Relaxed structures: NaLaTi2O6

In NaLaTi2O6, every Na atom was replaced by Li or K. Each began in the structure of NaLaTi2O6, and the atoms and the lattice relaxed within its symmetry.

NaLaTi2O6 (I-42m), relaxed in BLYP (SIESTA):
{"group": "I-42m", "cell": {"a": 5.538, "c": 7.951}, "sites": [["La", "2a", 0, 0, 0], ["Na", "2b", 0, 0, 0.5], ["O", "4c", 0, 0.5, 0], ["O", "8i", 0.2039, 0.2039, 0.7537], ["Ti", "4d", 0, 0.5, 0.25]]}

LiLaTi2O6 (I-42m), unstable to distortion according to a learned potential, relaxed in PBEsol (VASP):
{"group": "I-42m", "cell": {"a": 5.363, "c": 7.747}, "sites": [["La", "2a", 0, 0, 0], ["Li", "2b", 0, 0, 0.5], ["O", "4c", 0, 0.5, 0], ["O", "8i", 0.192, 0.192, 0.7439], ["Ti", "4d", 0, 0.5, 0.25]]}

LiLaTi2O6 (I-42m), unstable to distortion according to a learned potential, relaxed in BLYP (SIESTA):
{"group": "I-42m", "cell": {"a": 5.498, "c": 7.896}, "sites": [["La", "2a", 0, 0, 0], ["Li", "2b", 0, 0, 0.5], ["O", "4c", 0, 0.5, 0], ["O", "8i", 0.1947, 0.1947, 0.7447], ["Ti", "4d", 0, 0.5, 0.25]]}

KLaTi2O6 (I-42m), relaxed in BLYP (SIESTA):
{"group": "I-42m", "cell": {"a": 5.602, "c": 8.015}, "sites": [["K", "2b", 0, 0, 0.5], ["La", "2a", 0, 0, 0], ["O", "4c", 0, 0.5, 0], ["O", "8i", 0.2165, 0.2165, 0.7624], ["Ti", "4d", 0, 0.5, 0.25]]}
